Relaxed structures: HfTiVN3

In HfTiVN3, every Ti atom was replaced by Mo, Ru or W. Each began in the structure of HfTiVN3, and the atoms and the lattice relaxed within its symmetry.

HfTiVN3 (Imm2), relaxed in PBEsol (our DFT code):
{"group": "Imm2", "cell": {"a": 3.026, "b": 4.283, "c": 9.105}, "sites": [["Hf", "2a", 0, 0, 0.9985], ["N", "2b", 0, 0.5, 0.0013], ["N", "2b", 0, 0.5, 0.3282], ["N", "2b", 0, 0.5, 0.6719], ["Ti", "2a", 0, 0, 0.6735], ["V", "2a", 0, 0, 0.3266]]}

HfTiVN3 (Imm2), relaxed in r2SCAN (VASP):
{"group": "Imm2", "cell": {"a": 3.05, "b": 4.299, "c": 9.18}, "sites": [["Hf", "2a", 0, 0, 0.9985], ["N", "2b", 0, 0.5, 0.0022], ["N", "2b", 0, 0.5, 0.3303], ["N", "2b", 0, 0.5, 0.6689], ["Ti", "2a", 0, 0, 0.6748], ["V", "2a", 0, 0, 0.3252]]}

HfTiVN3 (Imm2), relaxed in TM (VASP):
{"group": "Imm2", "cell": {"a": 3.046, "b": 4.302, "c": 9.167}, "sites": [["Hf", "2a", 0, 0, 0.9984], ["N", "2b", 0, 0.5, 0.0019], ["N", "2b", 0, 0.5, 0.3297], ["N", "2b", 0, 0.5, 0.6696], ["Ti", "2a", 0, 0, 0.6742], ["V", "2a", 0, 0, 0.3262]]}

HfTiVN3 (Imm2), relaxed in HSE06 (our DFT code):
{"group": "Imm2", "cell": {"a": 3.032, "b": 4.291, "c": 9.14}, "sites": [["Hf", "2a", 0, 0, 0.9973], ["N", "2b", 0, 0.5, 0.0043], ["N", "2b", 0, 0.5, 0.3272], ["N", "2b", 0, 0.5, 0.6697], ["Ti", "2a", 0, 0, 0.6755], ["V", "2a", 0, 0, 0.326]]}

HfMoVN3 (Imm2), unstable to distortion according to a learned potential, relaxed in PBEsol (our DFT code):
{"group": "Imm2", "cell": {"a": 3.016, "b": 4.297, "c": 9.314}, "sites": [["Hf", "2a", 0, 0, 0.004], ["Mo", "2a", 0, 0, 0.6786], ["N", "2b", 0, 0.5, 0.3388], ["N", "2b", 0, 0.5, 0.6718], ["N", "2b", 0, 0.5, 0.9924], ["V", "2a", 0, 0, 0.3144]]}

HfMoVN3 (Imm2), unstable to distortion according to a learned potential, relaxed in r2SCAN (VASP):
{"group": "Imm2", "cell": {"a": 3.044, "b": 4.3, "c": 9.416}, "sites": [["Hf", "2a", 0, 0, 0.0028], ["Mo", "2a", 0, 0, 0.6819], ["N", "2b", 0, 0.5, 0.3416], ["N", "2b", 0, 0.5, 0.6668], ["N", "2b", 0, 0.5, 0.9938], ["V", "2a", 0, 0, 0.3131]]}

HfMoVN3 (Imm2), unstable to distortion according to a learned potential, relaxed in TM (VASP):
{"group": "Imm2", "cell": {"a": 3.037, "b": 4.307, "c": 9.383}, "sites": [["Hf", "2a", 0, 0, 0.0039], ["Mo", "2a", 0, 0, 0.6804], ["N", "2b", 0, 0.5, 0.3411], ["N", "2b", 0, 0.5, 0.6682], ["N", "2b", 0, 0.5, 0.9918], ["V", "2a", 0, 0, 0.3145]]}

HfMoVN3 (Imm2), unstable to distortion according to a learned potential, relaxed in HSE06 (our DFT code):
{"group": "Imm2", "cell": {"a": 3.026, "b": 4.269, "c": 9.434}, "sites": [["Hf", "2a", 0, 0, 0.0029], ["Mo", "2a", 0, 0, 0.6823], ["N", "2b", 0, 0.5, 0.341], ["N", "2b", 0, 0.5, 0.6665], ["N", "2b", 0, 0.5, 0.9966], ["V", "2a", 0, 0, 0.3106]]}

HfRuVN3 (Imm2), relaxed in r2SCAN (VASP) (doubtful: a missing or small moment may come from starting with too little spin, or none):
{"group": "Imm2", "cell": {"a": 3.137, "b": 4.029, "c": 10.145}, "sites": [["Hf", "2a", 0, 0, 0.0128], ["N", "2b", 0, 0.5, 0.345], ["N", "2b", 0, 0.5, 0.6556], ["N", "2b", 0, 0.5, 0.9474], ["Ru", "2a", 0, 0, 0.72], ["V", "2a", 0, 0, 0.3192]]}

HfRuVN3 (Imm2), relaxed in TM (VASP) (doubtful: a missing or small moment may come from starting with too little spin, or none):
{"group": "Imm2", "cell": {"a": 3.128, "b": 4.052, "c": 10.06}, "sites": [["Hf", "2a", 0, 0, 0.0126], ["N", "2b", 0, 0.5, 0.3457], ["N", "2b", 0, 0.5, 0.6576], ["N", "2b", 0, 0.5, 0.9489], ["Ru", "2a", 0, 0, 0.7181], ["V", "2a", 0, 0, 0.317]]}

HfRuVN3 (Imm2), relaxed in HSE06 (our DFT code) (doubtful: a missing or small moment may come from starting with too little spin, or none):
{"group": "Imm2", "cell": {"a": 3.125, "b": 4.007, "c": 10.084}, "sites": [["Hf", "2a", 0, 0, 0.0134], ["N", "2b", 0, 0.5, 0.3442], ["N", "2b", 0, 0.5, 0.6598], ["N", "2b", 0, 0.5, 0.9453], ["Ru", "2a", 0, 0, 0.7189], ["V", "2a", 0, 0, 0.3183]]}

HfWVN3 (Imm2), unstable to distortion according to a learned potential, relaxed in r2SCAN (VASP):
{"group": "Imm2", "cell": {"a": 3.058, "b": 4.24, "c": 9.667}, "sites": [["Hf", "2a", 0, 0, 0.9959], ["N", "2b", 0, 0.5, 0.0156], ["N", "2b", 0, 0.5, 0.3422], ["N", "2b", 0, 0.5, 0.6596], ["V", "2a", 0, 0, 0.3021], ["W", "2a", 0, 0, 0.6846]]}

HfWVN3 (Imm2), unstable to distortion according to a learned potential, relaxed in TM (VASP) (doubtful: it relaxed to a cell whose proportions differ from the given one's by over 8%):
{"group": "Imm2", "cell": {"a": 3.044, "b": 4.29, "c": 9.462}, "sites": [["Hf", "2a", 0, 0, 0.0004], ["N", "2b", 0, 0.5, 0.0021], ["N", "2b", 0, 0.5, 0.3411], ["N", "2b", 0, 0.5, 0.6645], ["V", "2a", 0, 0, 0.3102], ["W", "2a", 0, 0, 0.6818]]}

HfWVN3 (Imm2), unstable to distortion according to a learned potential, relaxed in HSE06 (our DFT code):
{"group": "Imm2", "cell": {"a": 3.046, "b": 4.176, "c": 9.859}, "sites": [["Hf", "2a", 0, 0, 0.9933], ["N", "2b", 0, 0.5, 0.0271], ["N", "2b", 0, 0.5, 0.3408], ["N", "2b", 0, 0.5, 0.6565], ["V", "2a", 0, 0, 0.2953], ["W", "2a", 0, 0, 0.6869]]}

HfRuVN3 (Imm2), held on the lattice of HfTiVN3, spin-polarized, relaxed in PBEsol (our DFT code):
{"group": "Imm2", "cell": {"a": 3.026, "b": 4.283, "c": 9.105}, "sites": [["Hf", "2a", 0, 0, 0.0067], ["N", "2b", 0, 0.5, 0.3294], ["N", "2b", 0, 0.5, 0.6725], ["N", "2b", 0, 0.5, 0.9845], ["Ru", "2a", 0, 0, 0.6829], ["V", "2a", 0, 0, 0.324]]}

HfRuVN3 (Imm2), held on the lattice of HfTiVN3, spin-polarized, relaxed in r2SCAN (VASP) (doubtful):
{"group": "Imm2", "cell": {"a": 3.05, "b": 4.299, "c": 9.18}, "sites": [["Hf", "2a", 0, 0, 0.0025], ["N", "2b", 0, 0.5, 0.3306], ["N", "2b", 0, 0.5, 0.6658], ["N", "2b", 0, 0.5, 0.9865], ["Ru", "2a", 0, 0, 0.6845], ["V", "2a", 0, 0, 0.3301]]}

HfRuVN3 (Imm2), held on the lattice of HfTiVN3, spin-polarized, relaxed in TM (VASP):
{"group": "Imm2", "cell": {"a": 3.046, "b": 4.304, "c": 9.159}, "sites": [["Hf", "2a", 0, 0, 0.0061], ["N", "2b", 0, 0.5, 0.3301], ["N", "2b", 0, 0.5, 0.6729], ["N", "2b", 0, 0.5, 0.9871], ["Ru", "2a", 0, 0, 0.6763], ["V", "2a", 0, 0, 0.3275]]}
